Relaxed structures: Cs3Au2Br

Films of Cs3Au2Br were cut with (110) or (101) faces. Each has the bulk's composition, and bare surfaces. Indices refer to the conventional cell of the ordered crystal (P4/mmm). The in-plane lattice was held at the bulk's, and all atoms relaxed.

Cs3Au2Br (P4/mmm), relaxed in PBEsol (Quantum ESPRESSO):
{"group": "P4/mmm", "cell": {"a": 4.185, "c": 12.588}, "sites": [["Au", "2h", 0.5, 0.5, 0.1616], ["Br", "1d", 0.5, 0.5, 0.5], ["Cs", "1a", 0, 0, 0], ["Cs", "2g", 0, 0, 0.3322]]}

Cs3Au2Br (P4/mmm), relaxed in MS1 (VASP):
{"group": "P4/mmm", "cell": {"a": 4.381, "c": 13.217}, "sites": [["Au", "2h", 0.5, 0.5, 0.1645], ["Br", "1d", 0.5, 0.5, 0.5], ["Cs", "1a", 0, 0, 0], ["Cs", "2g", 0, 0, 0.3348]]}

The (110) surface of Cs3Au2Br (P4/mmm), 8.9 Å film, relaxed in PBEsol (Quantum ESPRESSO):
18
Lattice="12.5875 0 0 0 5.9183 0 0 0 18.9373" pbc="T T F"
Br 6.294 0 6.439
Cs 0 2.959 6.531
Cs 4.19 2.959 6.528
Cs 8.397 2.959 6.528
Au 2.03 0 6.663
Au 10.557 0 6.663
Cs 0 0 9.469
Cs 4.206 0 9.469
Cs 8.381 0 9.469
Au 2.061 2.959 9.469
Br 6.294 2.959 9.469
Au 10.527 2.959 9.469
Au 2.03 0 12.275
Au 10.557 0 12.275
Cs 0 2.959 12.406
Cs 4.19 2.959 12.409
Cs 8.397 2.959 12.409
Br 6.294 0 12.498

The (110) surface of Cs3Au2Br (P4/mmm), 8.9 Å film, relaxed in MS1 (VASP):
18
Lattice="13.2163 0 0 0 6.1955 0 0 0 18.9373" pbc="T T F"
Br 6.608 0 6.354
Cs 0 3.098 6.414
Cs 4.43 3.098 6.416
Cs 8.787 3.098 6.416
Au 2.161 0 6.482
Au 11.055 0 6.482
Cs 0 0 9.469
Cs 4.43 0 9.469
Cs 8.787 0 9.469
Au 2.194 3.098 9.469
Br 6.608 3.098 9.469
Au 11.022 3.098 9.469
Au 2.161 0 12.455
Au 11.055 0 12.455
Cs 0 3.098 12.523
Cs 4.43 3.098 12.522
Cs 8.787 3.098 12.522
Br 6.608 0 12.584

The (101) surface of Cs3Au2Br (P4/mmm), 8.0 Å film, relaxed in HSE06 (VASP):
12
Lattice="13.9104 0 0 0 4.3713 0 0 0 19.6778" pbc="T T F"
Cs 8.123 0 6.925
Au 0.81 2.186 7.213
Cs 12.266 0 7.897
Br 5.742 2.186 7.871
Cs 3.051 0 8.732
Au 9.615 2.186 9.407
Au 0.144 2.186 10.271
Cs 6.708 0 10.946
Cs 11.403 0 11.781
Br 4.017 2.186 11.807
Au 8.948 2.186 12.464
Cs 1.635 0 12.752

The (101) surface of Cs3Au2Br (P4/mmm), 8.0 Å film, relaxed in PBEsol (Quantum ESPRESSO):
12
Lattice="13.2649 0 0 0 4.1848 0 0 0 19.6778" pbc="T T F"
Cs 7.854 0 6.94
Au 0.77 2.092 7.382
Br 5.489 2.092 7.877
Cs 11.633 0 7.951
Cs 2.904 0 8.877
Au 9.149 2.092 9.454
Au 0.157 2.092 10.224
Cs 6.401 0 10.8
Cs 10.938 0 11.727
Br 3.817 2.092 11.801
Au 8.536 2.092 12.296
Cs 1.452 0 12.738

The (101) surface of Cs3Au2Br (P4/mmm), 8.0 Å film, relaxed in r2SCAN (VASP):
12
Lattice="13.6317 0 0 0 4.2938 0 0 0 19.6778" pbc="T T F"
Cs 8.033 0 6.89
Au 0.796 2.147 7.302
Br 5.62 2.147 7.835
Cs 11.973 0 7.912
Cs 2.979 0 8.843
Au 9.404 2.147 9.435
Au 0.159 2.147 10.243
Cs 6.585 0 10.835
Cs 11.222 0 11.766
Br 3.944 2.147 11.843
Au 8.767 2.147 12.375
Cs 1.53 0 12.788

The (101) surface of Cs3Au2Br (P4/mmm), 8.0 Å film, relaxed in MS1 (VASP):
12
Lattice="13.9235 0 0 0 4.3809 0 0 0 19.6778" pbc="T T F"
Cs 8.157 0 6.901
Au 0.753 2.19 7.483
Br 5.727 2.19 7.805
Cs 12.199 0 7.876
Cs 3.069 0 8.784
Au 9.62 2.19 9.399
Au 0.148 2.19 10.279
Cs 6.699 0 10.894
Cs 11.492 0 11.802
Br 4.041 2.19 11.873
Au 9.015 2.19 12.195
Cs 1.611 0 12.776
